Relaxed structures: HfVN2F2

In HfVN2F2, every Hf atom was replaced by Si, Ge, Sn or Pb. Each began in the structure of HfVN2F2, and the atoms and the lattice relaxed within its symmetry.

PbVN2F2 (Pm), held on the lattice of HfVN2F2, relaxed in PBEsol:
{"group": "Pm", "cell": {"a": 4.774, "b": 3.179, "c": 4.81, "beta": 90.26}, "sites": [["F", "1a", 0.739, 0, 0.7899], ["F", "1b", 0.7181, 0.5, 0.3822], ["N", "1a", 0.3145, 0, 0.1761], ["N", "1b", 0.2703, 0.5, 0.6197], ["Pb", "1b", 0.0286, 0.5, 0.0199], ["V", "1a", 0.4295, 0, 0.5122]]}
